Ta5Mo2 (C2/m)

The starting structure is a calculated one from the Alexandria database (agm003258301).

How was it computed?
We optimised the atoms and lattice with plane-wave r2SCAN in our DFT code, keeping the symmetry. We then ran the hybrid HSE06 (our DFT code) on the result. For comparison we relaxed it with PBEsol (our DFT code) and the machine-learned potential PET-OMat-S.

Computing times, on virtual CPUs of a shared AMD EPYC server
Method | k-points | One run
r2SCAN (our DFT code) | 12×12×5 | 1.8 min on 1 CPU
r2SCAN (VASP) | 12×12×5 | not given
PBEsol (our DFT code) | 12×12×5 | 65 s on 1 CPU
TASK (VASP) | 12×12×5 | not given
r2SCAN+SOC (our DFT code) | 12×12×5 | 96 s on 4 CPUs
HSE06 (our DFT code) | 11×11×5 | 80 s on 8 CPUs
PET-OMat-S | n/a | under 1 s on 1 CPU
PBEsol+DMFT (w2dynamics) | 12×12×6 | not given
One run is the wall time to compute the 7-atom cell from scratch, at fixed geometry with those k-points, plus any analysis of its bands, orbitals and charges, which differs between methods. DMFT's k-points and times are for primitive cells, which can have fewer atoms, and one run covers its bands and all the iterations of its loop.

HSE06 tends to make a metal's bands too wide and its moments too large, so a GGA is often nearer to measurement. The density of states is a broadened average over interpolated bands, and can be 20% or more from the value at the Fermi level itself.

Where are the atoms?
The crystal is monoclinic (C2/m). Its primitive cell in extended XYZ format, in Å:
7
Lattice="5.1644 -1.6207 -0.0019 5.1644 1.6207 -0.0019 -1.1304 0 7.2216" pbc="T T T"
Mo 4.117 0 2.036
Mo 5.081 0 5.182
Ta 0 0 0
Ta 0.913 0 3.124
Ta 8.285 0 4.094
Ta 1.888 0 6.127
Ta 7.311 0 1.091

What does the calculation predict?
Property | r2SCAN | HSE06 | PBEsol | PET-OMat-S
Formation energy (eV/atom) | −0.136 | n/a | −0.125 | −0.123
Volume per atom (Å³) | 17.27 | n/a | 16.90 | 17.46
Bulk modulus (GPa) | n/a | n/a | 226 | 204
Density of states at E_F (states/eV per atom) | 0.85 | 0.70 | 0.88 | n/a
Shear modulus (GPa) | n/a | n/a | 80 | 57
Debye temperature from elasticity (K) | n/a | n/a | 296 | 254
Highest phonon at Γ (cm⁻¹) | n/a | n/a | 224 | 214

It has no band gap in r2SCAN, and the states at the Fermi level are mainly Ta d. It has none in HSE06 either. Dynamical mean-field theory (PBEsol+DMFT in w2dynamics; U = 3.2 eV and J = 0.53 eV on Mo d) describes the paramagnet at 600 K. Such results depend on U and J. The paramagnet is a Fermi liquid. It has a mass enhancement of 1.0 and no large unscreened d moment.

What is known of its stability?
At 0 K, PBEsol finds no imaginary vibration at the zone centre.